Relaxed structures: W2S3Te

One point defect at a time was put into W2S3Te: Te vacancy (site 2 of 2); S-on-Te antisite (site 2 of 2); W vacancy (site 1 of 4). The perfect cell has 36 atoms. Its lattice was held, and the atoms relaxed.

A neutral Te vacancy (site 2 of 2) in W2S3Te (P3m1), 36-atom cell, relaxed in r2SCAN+D3(BJ) (VASP):
{"group": "P31m", "cell": {"a": 5.634, "c": 25.623}, "sites": [["S", "1a", 0, 0, 0.4506], ["S", "1a", 0, 0, 0.8062], ["S", "1a", 0, 0, 0.9258], ["S", "2b", "1/3", "2/3", 0.4462], ["S", "2b", "1/3", "2/3", 0.8062], ["S", "2b", "1/3", "2/3", 0.9258], ["S", "3c", 0, 0.3327, 0.188], ["S", "3c", 0, 0.3333, 0.6867], ["S", "3c", 0, 0.3335, 0.567], ["Te", "2b", "1/3", "2/3", 0.3139], ["Te", "3c", 0, 0.3335, 0.0536], ["W", "1a", 0, 0, 0.1292], ["W", "1a", 0, 0, 0.6269], ["W", "2b", "1/3", "2/3", 0.1293], ["W", "2b", "1/3", "2/3", 0.6269], ["W", "3c", 0, 0.3148, 0.389], ["W", "3c", 0, "1/3", 0.866]]}

A neutral Te vacancy (site 2 of 2) in W2S3Te (P3m1), 36-atom cell, relaxed in rev-vdW-DF2 (VASP):
{"group": "P31m", "cell": {"a": 5.641, "c": 25.62}, "sites": [["S", "1a", 0, 0, 0.0734], ["S", "1a", 0, 0, 0.1942], ["S", "1a", 0, 0, 0.5487], ["S", "2b", "1/3", "2/3", 0.0734], ["S", "2b", "1/3", "2/3", 0.1942], ["S", "2b", "1/3", "2/3", 0.5532], ["S", "3c", 0, 0.3327, 0.8117], ["S", "3c", 0, 0.3333, 0.3125], ["S", "3c", 0, 0.3335, 0.4333], ["Te", "2b", "1/3", "2/3", 0.6869], ["Te", "3c", 0, 0.3335, 0.9476], ["W", "1a", 0, 0, 0.3729], ["W", "1a", 0, 0, 0.8712], ["W", "2b", "1/3", "2/3", 0.3728], ["W", "2b", "1/3", "2/3", 0.871], ["W", "3c", 0, 0.3151, 0.611], ["W", "3c", 0, 0.3333, 0.1338]]}

A neutral S-on-Te antisite (site 2 of 2) in W2S3Te (P3m1), 36-atom cell, relaxed in r2SCAN+D3(BJ) (VASP):
{"group": "P31m", "cell": {"a": 5.634, "c": 25.623}, "sites": [["S", "1a", 0, 0, 0.3279], ["S", "1a", 0, 0, 0.4488], ["S", "1a", 0, 0, 0.806], ["S", "1a", 0, 0, 0.9257], ["S", "2b", "1/3", "2/3", 0.4459], ["S", "2b", "1/3", "2/3", 0.806], ["S", "2b", "1/3", "2/3", 0.9257], ["S", "3c", 0, 0.3324, 0.1884], ["S", "3c", 0, 0.3333, 0.6859], ["S", "3c", 0, 0.3335, 0.5662], ["Te", "2b", "1/3", "2/3", 0.3123], ["Te", "3c", 0, 0.3336, 0.054], ["W", "1a", 0, 0, 0.1295], ["W", "1a", 0, 0, 0.6261], ["W", "2b", "1/3", "2/3", 0.1297], ["W", "2b", "1/3", "2/3", 0.6261], ["W", "3c", 0, 0.3264, 0.3877], ["W", "3c", 0, "1/3", 0.8659]]}

A neutral S-on-Te antisite (site 2 of 2) in W2S3Te (P3m1), 36-atom cell, relaxed in rev-vdW-DF2 (VASP):
{"group": "P31m", "cell": {"a": 5.641, "c": 25.62}, "sites": [["S", "1a", 0, 0, 0.0737], ["S", "1a", 0, 0, 0.1945], ["S", "1a", 0, 0, 0.5505], ["S", "1a", 0, 0, 0.6725], ["S", "2b", "1/3", "2/3", 0.0737], ["S", "2b", "1/3", "2/3", 0.1945], ["S", "2b", "1/3", "2/3", 0.5533], ["S", "3c", 0, 0.3323, 0.8112], ["S", "3c", 0, 0.3333, 0.3133], ["S", "3c", 0, 0.3335, 0.4342], ["Te", "2b", "1/3", "2/3", 0.6883], ["Te", "3c", 0, 0.3336, 0.9471], ["W", "1a", 0, 0, 0.3738], ["W", "1a", 0, 0, 0.8708], ["W", "2b", "1/3", "2/3", 0.3737], ["W", "2b", "1/3", "2/3", 0.8705], ["W", "3c", 0, 0.3268, 0.6121], ["W", "3c", 0, 0.3333, 0.1341]]}
